Ca2RuAgO6 (R3)

The starting structure is a calculated one from the Alexandria database (agm004948040).

We optimised the atoms and lattice with plane-wave PBEsol in VASP, keeping the symmetry. We then ran r2SCAN (VASP) and HLE16 (VASP) on the result. For comparison we relaxed it with the machine-learned potential MACE-MPA-0.

Computing times, on virtual CPUs of a shared Intel Xeon server
Method | k-points | One run
PBEsol (VASP) | 6×6×6 | not given
HLE16 (VASP) | 6×6×6 | not given
r2SCAN (VASP) | 6×6×6 | not given
HSE06 (Quantum ESPRESSO) | 3×3×3 | 22 min on 16 CPUs
MACE-MPA-0 | n/a | under 1 s on 1 CPU
PBEsol+DMFT (w2dynamics) | 8×8×8 | not given
One run is the wall time to compute the 10-atom cell from scratch, at fixed geometry with those k-points, plus any analysis of its bands, orbitals and charges, which differs between methods. DMFT's k-points and times are for primitive cells, which can have fewer atoms, and one run covers its bands and all the iterations of its loop.

HLE16 is the GGA HCTH with its exchange raised by a quarter and its correlation halved, for band gaps. The spins were started parallel, and another order may lie lower.

The crystal is trigonal (R3). Its primitive cell in POSCAR format:
Ca2RuAgO6
1.0
2.7961 1.6143 4.6048
-2.7961 1.6143 4.6048
0 -3.2286 4.6048
O Ca Ru Ag
6 2 1 1
Direct
0.1439 0.678 0.3655
0.678 0.3655 0.1439
0.3655 0.1439 0.678
0.2346 0.6142 0.8096
0.6142 0.8096 0.2346
0.8096 0.2346 0.6142
0.7668 0.7668 0.7668
0.2642 0.2642 0.2642
0.4867 0.4867 0.4867
0.9976 0.9976 0.9976

Ca has 6 O at 2.25 to 2.42 Å; Ag has 6 O at 2.16 to 2.35 Å; Ru has 6 O at 1.87 to 1.96 Å.

Property | Method and value
Band gap (eV) | PBEsol gives 0.00, r2SCAN gives 0.13, HLE16 gives 0.13
Formation energy (eV/atom) | PBEsol gives −1.669, MACE-MPA-0 gives −1.723
Spin moment per atom (μB) | PBEsol gives 0.10, r2SCAN gives 0.10, HLE16 gives 0.10
Volume per atom (Å³) | PBEsol gives 12.47, MACE-MPA-0 gives 14.52
Bulk modulus (GPa) | MACE-MPA-0 gives 50

It has no band gap in PBEsol. Dynamical mean-field theory (PBEsol+DMFT in w2dynamics; U = 4.8 eV and J = 0.62 eV on Ru d; a static U of 8 eV on O p) describes the paramagnet at 600 K. Such results depend on U and J, and some true Mott insulators stay metals. The paramagnet is a metal whose quasiparticles are damped, so its mass enhancement is rough. It has a mass enhancement of 1.7 and unscreened d moments of up to 0.9 μB.

At 0 K, MACE-MPA-0 finds no imaginary vibration in a supercell of 80 atoms.